Relaxed structures: Zr2SeTe3

Superlattices of Zr2SeTe3 and Hf2SeTe3 were built with (0001) interfaces. Each has n planes of Zr and then n of Hf, and n was varied. Each stands free: its atoms and lattice relaxed, so the two kinds of layer share one in-plane lattice. The two pure crystals are given unstrained, in the same structure.

HfZrSeTe3 (P3m1), 2 + 2 superlattice, relaxed in PBE+D3(BJ) (VASP):
{"group": "P3m1", "cell": {"a": 3.83, "c": 25.872}, "sites": [["Hf", "1b", "1/3", "2/3", 0.4939], ["Hf", "1b", "1/3", "2/3", 0.7522], ["Se", "1a", 0, 0, 0.4362], ["Se", "1a", 0, 0, 0.9349], ["Te", "1a", 0, 0, 0.1795], ["Te", "1a", 0, 0, 0.6819], ["Te", "1c", "2/3", "1/3", 0.0664], ["Te", "1c", "2/3", "1/3", 0.3226], ["Te", "1c", "2/3", "1/3", 0.5654], ["Te", "1c", "2/3", "1/3", 0.8225], ["Zr", "1b", "1/3", "2/3", 0.251], ["Zr", "1b", "1/3", "2/3", 0.9936]]}
